Relaxed structures: Al3GaO6

One point defect at a time was put into Al3GaO6: Al vacancy (site 1 of 3); Al vacancy (site 2 of 3); Li interstitial. The perfect cell has 30 atoms. Its lattice was held, and the atoms relaxed.

A neutral Al vacancy (site 1 of 3) in Al3GaO6 (Cm), 30-atom cell, spin-polarized, relaxed in PBE:
29
Lattice="-1.3591 -2.9823 5.5564 -4.6885 -1.4912 -5.561 6.0476 -4.4735 0.0046" pbc="T T T"
O 0.864 -4.495 -4.18
Al -3.234 -2.986 -3.776
O -1.332 -3.026 -3.195
O -3.436 -4.463 -2.457
O -3.379 -1.732 -2.394
Ga -1.489 -4.456 -1.771
Ga -1.534 -1.479 -1.829
O 0.508 -4.47 -1.576
O 0.429 -7.45 -1.198
Al 1.421 -5.96 -1.186
Al -4.69 -4.5 -1.17
Al 1.37 -2.952 -1.123
O -1.791 -5.942 -0.556
O 4.1 -4.496 -0.538
O -1.752 -2.995 -0.547
O 1.959 -5.671 0.483
O -4.042 -4.755 0.471
O 1.707 -2.986 0.618
Al -1.37 -5.957 1.164
Al 4.633 -4.497 1.156
Al -1.337 -2.981 1.17
O -0.409 -4.495 1.409
O -0.426 -1.461 1.441
Al 1.443 -4.468 1.814
O 3.348 -4.451 2.397
O -2.502 -2.959 2.505
O 1.278 -5.724 3.217
Ga 3.111 -5.995 3.742
O -0.966 -4.474 4.159

A neutral Al vacancy (site 2 of 3) in Al3GaO6 (Cm), 30-atom cell, spin-polarized, relaxed in PBE:
29
Lattice="-1.3591 -2.9823 5.5564 -4.6885 -1.4912 -5.561 6.0476 -4.4735 0.0046" pbc="T T T"
O 0.94 -4.477 -4.111
Al -3.167 -3.019 -3.79
O -1.334 -2.976 -3.229
O 2.621 -6.004 -2.418
O -3.383 -4.471 -2.438
Ga -1.455 -1.432 -1.803
Ga -1.441 -4.488 -1.742
O 0.467 -7.454 -1.456
O 0.466 -4.465 -1.384
Al -4.682 -4.474 -1.187
Al 1.374 -5.969 -1.124
Al 1.387 -2.981 -1.087
O -1.965 -2.953 -0.674
O -1.795 -5.97 -0.559
O 4.212 -4.479 -0.51
O 1.718 -5.956 0.623
O -4.343 -4.493 0.583
O 1.83 -2.991 0.619
Al -1.338 -5.951 1.151
Al 4.699 -4.493 1.179
O -0.292 -4.55 1.402
O -0.26 -1.392 1.367
Al 1.463 -7.45 1.785
Al 1.505 -4.454 1.784
O 3.353 -4.478 2.375
O -2.819 -2.977 2.45
O 1.266 -5.937 3.157
Ga 3.198 -6.002 3.789
O -0.887 -4.487 4.097

A neutral Li interstitial in Al3GaO6 (Cm), 30-atom cell, relaxed in PBE:
31
Lattice="-1.3591 -2.9823 5.5564 -4.6885 -1.4912 -5.561 6.0476 -4.4735 0.0046" pbc="T T T"
O 0.979 -4.513 -4.07
Al -3.226 -2.996 -3.763
O -1.32 -2.948 -3.262
O 2.671 -5.988 -2.44
O -3.432 -4.465 -2.378
Ga -1.299 -4.466 -1.874
Ga -1.486 -1.511 -1.74
O 0.436 -7.402 -1.415
O 0.569 -4.471 -1.38
Al -4.828 -4.475 -1.207
Al 1.444 -5.975 -1.1
Al 1.445 -2.974 -1.076
O -1.78 -5.923 -0.481
O 4.233 -4.479 -0.539
O -1.797 -3.014 -0.488
Li -2.765 -4.479 0.006
O 1.744 -5.978 0.64
O -4.401 -4.478 0.555
O 1.76 -2.967 0.659
Al -1.218 -5.989 1.213
Al 4.71 -4.481 1.16
Al -1.26 -2.943 1.217
O -0.368 -4.458 1.478
O -0.382 -1.461 1.476
Al 1.483 -7.452 1.778
Al 1.491 -4.468 1.776
O 3.347 -4.48 2.338
O -2.694 -3.02 2.314
O 1.302 -5.951 3.137
Ga 3.19 -5.94 3.839
O -0.92 -4.534 4.15
